Relaxed structures: InGaSb2

A uniaxial stress strained InGaSb2 along [11-20]. Positive strain is tensile. The atoms and the rest of the lattice relaxed, so that the only stress is the imposed one.

InGaSb2 (P3m1), -1% uniaxial strain along [11-20], relaxed in PBEsol (VASP):
{"group": "Cm", "cell": {"a": 7.738, "b": 4.408, "c": 7.368, "beta": 90.02}, "sites": [["Ga", "2a", 0.1667, 0.5, 0.0008], ["In", "2a", 0.3336, 0, 0.497], ["Sb", "2a", 0.165, 0.5, 0.6402], ["Sb", "2a", 0.3347, 0, 0.114]]}

InGaSb2 (P3m1), +1% uniaxial strain along [11-20], relaxed in PBEsol (VASP):
{"group": "Cm", "cell": {"a": 7.686, "b": 4.497, "c": 7.343, "beta": 90.02}, "sites": [["Ga", "2a", 0.3337, 0, 0.0015], ["In", "2a", 0.1666, 0.5, 0.4979], ["Sb", "2a", 0.1683, 0.5, 0.1133], ["Sb", "2a", 0.3315, 0, 0.6394]]}

InGaSb2 (P3m1), +2% uniaxial strain along [11-20], relaxed in PBEsol (VASP):
{"group": "Cm", "cell": {"a": 7.656, "b": 4.542, "c": 7.333, "beta": 90.05}, "sites": [["Ga", "2a", 0.334, 0, 0.0017], ["In", "2a", 0.1666, 0.5, 0.4983], ["Sb", "2a", 0.1699, 0.5, 0.1131], ["Sb", "2a", 0.3296, 0, 0.6389]]}

InGaSb2 (P3m1), +2% uniaxial strain along [11-20], other dimensions held, relaxed in PBEsol (VASP):
{"group": "Cm", "cell": {"a": 7.712, "b": 4.542, "c": 7.354, "beta": 90.0}, "sites": [["Ga", "2a", 0.334, 0, 0.9984], ["In", "2a", 0.1664, 0.5, 0.5015], ["Sb", "2a", 0.1691, 0.5, 0.8869], ["Sb", "2a", 0.3305, 0, 0.3613]]}
